Mn2Ir5CuSi2 (Pbam)

The starting structure is that of Sc2Ir5CuB2 (P4/mbm), with Sc replaced by Mn, and B replaced by Si.

VASP relaxed the atoms and the lattice in PBE, with PBE PAW potentials (Si, Mn_pv, Cu, Ir), a 520 eV cutoff, Gaussian smearing of 0.1 eV and 3×3×8 k-points along the computed cell's own vectors. The spins are collinear and spin–orbit coupling is left out, so no moment has an orbital part. An atom's moment is the part within a sphere round it, so the atoms' moments needn't add up to the cell's. In a test, such moments on V to Ni lay typically 0.2 to 0.4 μB from measured ordered moments. In a test, a search of spin orders like the one below ended with antiparallel spins for three in four known antiferromagnets, and with parallel ones for seven in eight ferromagnets.

Computing times, on virtual CPUs of a shared Intel Xeon server
Method | k-points | Work | Runs | Total CPU time
PBE (VASP) | 3×3×8 | 1 cell of 20 atoms, relaxed | 16 | 7.9 h
A total includes any relaxation, mostly from another method's geometry, and further runs for band edges, spin states, other properties or references, whose cells and meshes can differ.

The PBE formation energy is against the pure elements, each relaxed by the same method, and has no fitted corrections. In a test on known compounds, such values lay typically 0.05 eV per atom from measured enthalpies, and over 0.18 in one case of ten. It doesn't show whether the crystal is stable against other compounds.

The crystal is orthorhombic (Pbam). Its 20-atom cell in fractional coordinates:
a, b, c = 9.023, 9.077, 3.52 Å; α, β, γ = 90°, 90°, 90°
Si 0.1314 0.6351 0
Si 0.8686 0.3649 0
Si 0.6314 0.8649 0
Si 0.3686 0.1351 0
Mn 0.6776 0.159 0
Mn 0.3224 0.841 0
Mn 0.1776 0.341 0
Mn 0.8224 0.659 0
Cu 0 0 0
Cu 0.5 0.5 0
Ir 0.1991 0.078 0.5
Ir 0.8009 0.922 0.5
Ir 0.0765 0.8022 0.5
Ir 0.6991 0.422 0.5
Ir 0.9235 0.1978 0.5
Ir 0.3009 0.578 0.5
Ir 0.5765 0.6978 0.5
Ir 0.4235 0.3022 0.5
Ir 0.5 0 0.5
Ir 0 0.5 0.5

Spin moments in μB, in the same order of atoms:
PBE: −0.01 0.01 −0.01 0.01 −3.71 3.71 −3.71 3.71 0.00 0.00 0.00 0.00 0.03 0.00 −0.02 0.00 0.03 −0.02 0.00 0.00

Net spin moment of the 20-atom cell: PBE gives 0.02 μB
Formation energy: PBE gives −0.222 eV/atom
Volume: PBE gives 14.41 Å³ per atom

In PBE the state given has antiparallel spins that cancel, and no gap or one of under 0.1 eV. Its spins started with sizes of 4 μB on Mn. The crystal was first relaxed from a start with parallel spins, and two other patterns of signs were then tried at that geometry. The lower lay 44 meV per atom of Mn below the first state, so it was relaxed in its turn and is the one given. The first had parallel spins, with a net moment of 15.44 μB for this cell. An order that wasn't tried may lie lower. The relaxation kept the symmetry of the atoms and their starting spins. Any distortions of under 0.02 Å were then averaged out. The crystal started in the space group P4/mbm and ended in Pbam. That change may belong to this one state at 0 K, and need not be seen in a sample.